Relaxed structures: YFe2

Biaxial strain was applied to YFe2 in the (0001) plane. Positive strain is tensile. The atoms and the rest of the lattice relaxed, so that the only stress is the imposed one.

YFe2 (P63/mmc), +0.75% biaxial strain in the (0001) plane, spin-polarized, relaxed in PBEsol (GPAW):
{"group": "P6_3/mmc", "cell": {"a": 5.098, "c": 8.166}, "sites": [["Fe", "2a", 0, 0, 0], ["Fe", "6h", 0.1643, 0.3285, 0.75], ["Y", "4f", "1/3", "2/3", 0.0612]]}

YFe2 (P63/mmc), +1.5% biaxial strain in the (0001) plane, spin-polarized, relaxed in PBEsol (GPAW):
{"group": "P6_3/mmc", "cell": {"a": 5.136, "c": 8.119}, "sites": [["Fe", "2a", 0, 0, 0], ["Fe", "6h", 0.1639, 0.3278, 0.75], ["Y", "4f", "1/3", "2/3", 0.0606]]}

YFe2 (P63/mmc), +2.25% biaxial strain in the (0001) plane, spin-polarized, relaxed in PBEsol (GPAW):
{"group": "P6_3/mmc", "cell": {"a": 5.174, "c": 8.076}, "sites": [["Fe", "2a", 0, 0, 0], ["Fe", "6h", 0.1636, 0.3272, 0.75], ["Y", "4f", "1/3", "2/3", 0.06]]}

YFe2 (P63/mmc), +2.25% biaxial strain in the (0001) plane, other dimensions held, spin-polarized, relaxed in PBEsol (GPAW):
{"group": "P6_3/mmc", "cell": {"a": 5.174, "c": 8.22}, "sites": [["Fe", "2a", 0, 0, 0], ["Fe", "6h", 0.1639, 0.3277, 0.75], ["Y", "4f", "1/3", "2/3", 0.0609]]}
